Relaxed structures: Ba2FeTaO6

Biaxial strain was applied to Ba2FeTaO6 in the (001) plane. Positive strain is tensile. The atoms and the rest of the lattice relaxed, so that the only stress is the imposed one.

Ba2FeTaO6 (P4/mmm), -1.5% biaxial strain in the (001) plane, spin-polarized, not the ground state, relaxed in PBE (VASP):
{"group": "P4/mmm", "cell": {"a": 3.966, "c": 8.625}, "sites": [["Ba", "2h", 0.5, 0.5, 0.2273], ["Fe", "1a", 0, 0, 0], ["O", "2e", 0, 0.5, 0.5], ["O", "2f", 0, 0.5, 0], ["O", "2g", 0, 0, 0.2689], ["Ta", "1b", 0, 0, 0.5]]}

Ba2FeTaO6 (P4/mmm), +1.5% biaxial strain in the (001) plane, spin-polarized, not the ground state, relaxed in PBE (VASP):
{"group": "P4/mmm", "cell": {"a": 4.087, "c": 8.361}, "sites": [["Ba", "2h", 0.5, 0.5, 0.2271], ["Fe", "1a", 0, 0, 0], ["O", "2e", 0, 0.5, 0.5], ["O", "2f", 0, 0.5, 0], ["O", "2g", 0, 0, 0.2644], ["Ta", "1b", 0, 0, 0.5]]}

Ba2FeTaO6 (P4/mmm), +3% biaxial strain in the (001) plane, spin-polarized, not the ground state, relaxed in PBE (VASP):
{"group": "P4/mmm", "cell": {"a": 4.147, "c": 8.243}, "sites": [["Ba", "2h", 0.5, 0.5, 0.2267], ["Fe", "1a", 0, 0, 0], ["O", "2e", 0, 0.5, 0.5], ["O", "2f", 0, 0.5, 0], ["O", "2g", 0, 0, 0.2624], ["Ta", "1b", 0, 0, 0.5]]}

Ba2FeTaO6 (P4/mmm), +3% biaxial strain in the (001) plane, other dimensions held, spin-polarized, not the ground state, relaxed in PBE (VASP):
{"group": "P4/mmm", "cell": {"a": 4.147, "c": 8.488}, "sites": [["Ba", "2h", 0.5, 0.5, 0.2272], ["Fe", "1a", 0, 0, 0], ["O", "2e", 0, 0.5, 0.5], ["O", "2f", 0, 0.5, 0], ["O", "2g", 0, 0, 0.2673], ["Ta", "1b", 0, 0, 0.5]]}
